Crystal record: SrSc2ZrO6 (P21/c)

The starting structure is that of LaLuO3 (Pnma), with La replaced by Sc and Lu replaced by equal parts of Sr and Zr in one ordered arrangement.

PBEsol: plane-wave DFT (VASP), gave the structure
HSE06: hybrid DFT (VASP), at the PBEsol geometry
MACE-MPA-0: machine-learned potential, relaxed for itself

Computing times, on virtual CPUs of a shared server
Method | k-points | One run
PBEsol (VASP) | 2×4×4 | 4.8 min on 2 CPUs
HSE06 (VASP) | 1×2×2 | 3.3 min on 8 CPUs
MACE-MPA-0 | n/a | under 1 s on 1 CPU
One run is the wall time to compute the 20-atom cell from scratch, at fixed geometry with those k-points, plus any analysis of its bands, orbitals and charges, which differs between methods.

A machine-learned potential finds that this structure, once disturbed, distorts and gains at least 62 meV per atom.

The crystal is monoclinic, P21/c (No. 14), with a = 10.220 Å, b = 5.159 Å, c = 5.555 Å, β = 98.0°. Its sites are O 4e (0.8825, 0.095, 0.104), 4e (0.5871, 0.200, 0.231), 4e (0.3240, 0.172, 0.355); Sc 4e (0.2907, 0.986, 0.015); Sr 2c (0, 0, 1/2); Zr 2d (1/2, 0, 1/2). Sr has 4 O at 2.41 to 2.52 Å; Zr has 6 O at 2.07 to 2.12 Å; Sc has 5 O at 1.85 to 2.29 Å.

Property | Method and value
Band gap (eV) | PBEsol gives 3.03, HSE06 gives 4.50
Formation energy (eV/atom) | PBEsol gives −3.286, MACE-MPA-0 gives −3.328
Volume per atom (Å³) | PBEsol gives 14.50, MACE-MPA-0 gives 15.17
Bulk modulus (GPa) | MACE-MPA-0 gives 89
Harmonic-mean electron mass (m_e) | PBEsol gives 1.239
Harmonic-mean hole mass (m_e) | PBEsol gives 2.45

In PBEsol the gap is direct; the valence edge is mainly O p; the conduction edge is mainly Zr d. mBJ in the program VASP has no result, as it failed a test of convergence. The force field rigid-ion Morse has no result, as it relaxes the crystal to another structure.

At 0 K, MACE-MPA-0 finds it unstable, with imaginary vibration at the zone centre (down to 66i cm⁻¹).